Crystal record: CaIn2CdCl6 (R3)

This crystal was modelled from CaIn2PbCl6 (R3) by replacing Pb by Cd.

Method
VASP relaxed the cell in HSE06, with PBE PAW potentials (Cl, Ca_sv, Cd, In_d), a 520 eV cutoff, Gaussian smearing of 0.02 eV, 25% exact exchange screened at 0.2 1/Å, and energies, forces and stresses corrected to twice the k-points along each axis by r2SCAN's change. A copy was also relaxed with r2SCAN (VASP) and the machine-learned potential PET-OMAD-S.

Computing times, on virtual CPUs of a shared Intel Xeon server
Method | k-points | One run
HSE06 (VASP) | 2×2×2 | not given
r2SCAN (VASP) | 4×4×4 | not given
MS2 (GPAW) | 4×4×4 | 7.2 min on 4 CPUs
mTASK (VASP) | 4×4×4 | not given
r2SCAN0 (VASP) | 2×2×2 | not given
PET-OMAD-S | n/a | under 1 s on 1 CPU
One run is the wall time to compute the 10-atom cell from scratch, at fixed geometry with those k-points, plus any analysis of its bands, orbitals and charges, which differs between methods. Semilocal runs correct the energies, forces and stresses of HSE06 (VASP) for a coarse k-mesh, and a single run's time leaves them out.

The HSE06 k-mesh is coarse, which can put its gap about 0.05 eV off.

Structure
{"space_group": "R3 (No. 146, hexagonal axes)", "abc_angstrom": [7.464, 7.464, 18.356], "angles": [90, 90, 120], "sites": [["Cl", "9b", 0.0182, 0.5777, 0.2561], ["Cl", "9b", 0.0974, 0.3279, 0.0918], ["Ca", "3a", 0, 0, 0.999], ["In", "3a", 0, 0, 0.2237], ["In", "3a", 0, 0, 0.7207], ["Cd", "3a", 0, 0, 0.4984]]}

Properties
Property | HSE06 | r2SCAN | PET-OMAD-S
Band gap (eV) | 4.40 | 3.86 | n/a
Formation energy (eV/atom) | −1.452 | −1.585 | −1.361
Volume per atom (Å³) | 29.52 | 28.83 | 27.85
Bulk modulus (GPa) | n/a | n/a | 26
Harmonic-mean electron mass (m_e) | 0.835 | n/a | n/a
Harmonic-mean hole mass (m_e) | 2.59 | 2.43 | n/a

In HSE06 the gap is indirect; the conduction edge is mainly Cd s and Cl p.

Stability
At 0 K, PET-OMAD-S finds no imaginary vibration in a supercell of 80 atoms.